Mo6RuAl (Pm-3)

Mo6RuAl was derived from Mo6IrAl (Pm-3; itself made from Mo3Al by substitution) by replacing Ir by Ru.

Method
The geometry is from r2SCAN (our DFT code, 500 eV cutoff) under symmetry constraints. Values from the hybrid HSE06 (our DFT code), PBEsol (our DFT code) and the machine-learned potential PET-MAD-S 1.6 follow a separate relaxation.

Computing times, on virtual CPUs of a shared AMD EPYC server
Method | k-points | One run
r2SCAN (our DFT code) | 7×7×7 | 24 s on 1 CPU
PBEsol (our DFT code) | 7×7×7 | 12 s on 1 CPU
OFR2 (VASP) | 7×7×7 | not given
r2SCAN+SOC (our DFT code) | 7×7×7 | 74 s on 2 CPUs
HSE06 (our DFT code) | 6×6×6 | 30 s on 4 CPUs
HSE12s (our DFT code) | 6×6×6 | 35 s on 4 CPUs
PET-MAD-S 1.6 | n/a | under 1 s on 1 CPU
One run is the wall time to compute the 8-atom cell from scratch, at fixed geometry with those k-points, plus any analysis of its bands, orbitals and charges, which differs between methods.

HSE06 tends to make a metal's bands too wide and its moments too large, so a GGA is often nearer to measurement. The density of states is a broadened average over interpolated bands, and can be 20% or more from the value at the Fermi level itself. A review of the runs doubts the density of states, as the average over energy may be far from the value at the Fermi level itself, and can even change the other way.

Properties
Formation energy (eV/atom): r2SCAN gives −0.070, HSE06 gives −0.037, PBEsol gives −0.069, PET-MAD-S 1.6 gives −0.139
Volume per atom (Å³): r2SCAN gives 15.22, HSE06 gives 14.97, PBEsol gives 14.97, PET-MAD-S 1.6 gives 15.16
Bulk modulus (GPa): PBEsol gives 263, PET-MAD-S 1.6 gives 213
Density of states at E_F (states/eV per atom): r2SCAN gives 1.21, HSE06 gives 0.94, PBEsol gives 1.26
Shear modulus (GPa): PBEsol gives 91, PET-MAD-S 1.6 gives 116
Debye temperature from elasticity (K): PBEsol gives 413, PET-MAD-S 1.6 gives 464
Highest phonon at Γ (cm⁻¹): PBEsol gives 341, PET-MAD-S 1.6 gives 326

It has no band gap in r2SCAN, and the states at the Fermi level are mainly Mo d. It has none in HSE06 or HSE12s either.

Stability
At 0 K, r2SCAN finds no imaginary vibration in a supercell of 64 atoms.

Structure
data_Mo6RuAl
_symmetry_space_group_name_H-M 'Pm-3'
_symmetry_Int_Tables_number 200
_cell_length_a 4.956
_cell_length_b 4.956
_cell_length_c 4.956
_cell_angle_alpha 90
_cell_angle_beta 90
_cell_angle_gamma 90
loop_
_atom_site_label
_atom_site_fract_x
_atom_site_fract_y
_atom_site_fract_z
Al1 0 0 0
Mo1 0 0.5 0.2485
Ru1 0.5 0.5 0.5